Relaxed structures: Sn2Pt3S3Se7

One point defect at a time was put into Sn2Pt3S3Se7: Se vacancy (site 3 of 7); Pt vacancy (site 1 of 3). The perfect cell has 45 atoms. Its lattice was held, and the atoms relaxed.

Sn2Pt3S3Se7 (P3m1), relaxed in r2SCAN+rVV10:
{"group": "P3m1", "cell": {"a": 3.714, "c": 27.85}, "sites": [["Pt", "1a", 0, 0, 0.2218], ["Pt", "1a", 0, 0, 0.3994], ["Pt", "1a", 0, 0, 0.5776], ["S", "1c", "2/3", "1/3", 0.3575], ["S", "1c", "2/3", "1/3", 0.5359], ["S", "1c", "2/3", "1/3", 0.9558], ["Se", "1b", "1/3", "2/3", 0.066], ["Se", "1b", "1/3", "2/3", 0.2683], ["Se", "1b", "1/3", "2/3", 0.4455], ["Se", "1b", "1/3", "2/3", 0.624], ["Se", "1b", "1/3", "2/3", 0.8464], ["Se", "1c", "2/3", "1/3", 0.1746], ["Se", "1c", "2/3", "1/3", 0.7305], ["Sn", "1a", 0, 0, 0.0082], ["Sn", "1a", 0, 0, 0.7887]]}

A neutral Se vacancy (site 3 of 7) in Sn2Pt3S3Se7 (P3m1), 45-atom cell, relaxed in r2SCAN+rVV10:
44
Lattice="0 -6.4321 0 -5.5703 3.216 0 0 0 -27.8497" pbc="T T T"
S -3.711 -4.128 -26.619
S -5.561 -0.918 -26.615
S -1.86 -0.918 -26.615
Se -1.973 -5.143 -23.634
Se -5.448 1.289 -23.634
Se -3.711 -1.75 -23.267
Sn -0.168 -6.221 -22.152
Sn -1.683 -3.005 -22.152
Sn -3.711 0.381 -21.404
Se -0.271 -4.373 -20.271
Se -1.58 -1.156 -20.271
Se -3.711 -2.3 -17.444
Se -5.546 0.919 -17.426
Se -1.876 0.919 -17.426
Pt -1.853 -3.369 -16.142
Pt -3.711 -0.155 -16.124
Pt -5.568 3.063 -16.142
S -0.006 -4.441 -14.973
S -1.845 -1.225 -14.973
S -3.711 1.998 -14.981
Se -3.711 -2.249 -12.448
Se -5.566 0.967 -12.447
Se -1.855 0.967 -12.447
Pt -1.854 -3.32 -11.165
Pt -3.711 -0.103 -11.163
Pt -5.567 3.112 -11.165
S -5.568 -1.174 -9.998
S -1.853 -1.174 -9.998
S -3.711 2.042 -9.999
Se -3.711 -2.203 -7.497
Se -5.567 1.013 -7.497
Se -1.854 1.013 -7.497
Pt -1.854 -3.274 -6.201
Pt -3.711 -0.058 -6.202
Pt -5.567 3.158 -6.201
Se -5.568 -1.128 -4.886
Se -1.854 -1.128 -4.886
Se -3.711 2.087 -4.887
Se -1.853 -5.219 -1.831
Se -3.711 -2.008 -1.836
Se -5.568 1.213 -1.831
Sn -5.568 -3.067 -0.223
Sn -1.853 -3.067 -0.223
Sn -3.711 0.144 -0.227

A neutral Se vacancy (site 3 of 7) in Sn2Pt3S3Se7 (P3m1), 45-atom cell, relaxed in rVV10:
44
Lattice="0 -6.5908 0 -5.7078 3.2954 0 0 0 -27.2669" pbc="T T T"
S -3.802 -4.206 -26.002
S -5.694 -0.919 -25.993
S -1.91 -0.919 -25.993
Se -2.048 -5.301 -23.214
Se -5.557 1.29 -23.214
Se -3.802 -1.781 -22.875
Sn -0.158 -6.381 -21.733
Sn -1.738 -3.085 -21.733
Sn -3.802 0.353 -20.917
Se -0.261 -4.511 -19.771
Se -1.636 -1.216 -19.771
Se -3.802 -2.371 -17.179
Se -5.677 0.929 -17.154
Se -1.928 0.929 -17.154
Pt -1.899 -3.462 -15.851
Pt -5.706 3.129 -15.851
Pt -3.802 -0.171 -15.83
S -0.009 -4.563 -14.666
S -1.888 -1.267 -14.666
S -3.802 2.037 -14.683
Se -3.802 -2.306 -12.226
Se -5.704 0.99 -12.225
Se -1.901 0.99 -12.225
Pt -1.9 -3.402 -10.924
Pt -3.802 -0.106 -10.922
Pt -5.705 3.189 -10.924
S -5.706 -1.203 -9.744
S -1.899 -1.203 -9.744
S -3.802 2.092 -9.747
Se -3.802 -2.244 -7.323
Se -5.705 1.053 -7.322
Se -1.9 1.053 -7.322
Pt -1.9 -3.34 -6.008
Pt -3.802 -0.045 -6.009
Pt -5.705 3.25 -6.008
Se -5.705 -1.142 -4.676
Se -1.9 -1.142 -4.676
Se -3.802 2.152 -4.676
Se -1.899 -5.339 -1.864
Se -3.802 -2.049 -1.872
Se -5.706 1.252 -1.864
Sn -5.706 -3.127 -0.212
Sn -1.898 -3.127 -0.212
Sn -3.802 0.16 -0.218

A neutral Pt vacancy (site 1 of 3) in Sn2Pt3S3Se7 (P3m1), 45-atom cell, relaxed in r2SCAN+rVV10:
{"group": "P31m", "cell": {"a": 6.432, "c": 27.85}, "sites": [["Pt", "1a", 0, 0, 0.2289], ["Pt", "1a", 0, 0, 0.4033], ["Pt", "2b", "1/3", "2/3", 0.2289], ["Pt", "2b", "1/3", "2/3", 0.4053], ["Pt", "2b", "1/3", "2/3", 0.5698], ["S", "3c", 0, 0.6296, 0.5259], ["S", "3c", 0, 0.6643, 0.3637], ["S", "3c", 0, 0.6668, 0.9561], ["Se", "3c", 0, 0.3329, 0.4516], ["Se", "3c", 0, 0.3334, 0.2754], ["Se", "3c", 0, 0.3334, 0.0663], ["Se", "3c", 0, 0.3355, 0.8404], ["Se", "3c", 0, 0.3375, 0.6177], ["Se", "3c", 0, 0.6669, 0.1815], ["Se", "3c", 0, 0.6687, 0.7242], ["Sn", "1a", 0, 0, 0.0084], ["Sn", "1a", 0, 0, 0.7832], ["Sn", "2b", "1/3", "2/3", 0.0084], ["Sn", "2b", "1/3", "2/3", 0.7819]]}

A neutral Pt vacancy (site 1 of 3) in Sn2Pt3S3Se7 (P3m1), 45-atom cell, relaxed in rVV10:
{"group": "P31m", "cell": {"a": 6.591, "c": 27.267}, "sites": [["Pt", "1a", 0, 0, 0.2242], ["Pt", "1a", 0, 0, 0.4048], ["Pt", "2b", "1/3", "2/3", 0.2242], ["Pt", "2b", "1/3", "2/3", 0.4065], ["Pt", "2b", "1/3", "2/3", 0.5794], ["S", "3c", 0, 0.6295, 0.5336], ["S", "3c", 0, 0.6646, 0.3634], ["S", "3c", 0, 0.6667, 0.952], ["Se", "3c", 0, 0.325, 0.6263], ["Se", "3c", 0, 0.3333, 0.4546], ["Se", "3c", 0, 0.3335, 0.0673], ["Se", "3c", 0, 0.3337, 0.2726], ["Se", "3c", 0, 0.335, 0.8406], ["Se", "3c", 0, 0.6667, 0.718], ["Se", "3c", 0, 0.6671, 0.1752], ["Sn", "1a", 0, 0, 0.0066], ["Sn", "1a", 0, 0, 0.78], ["Sn", "2b", "1/3", "2/3", 0.0066], ["Sn", "2b", "1/3", "2/3", 0.78]]}
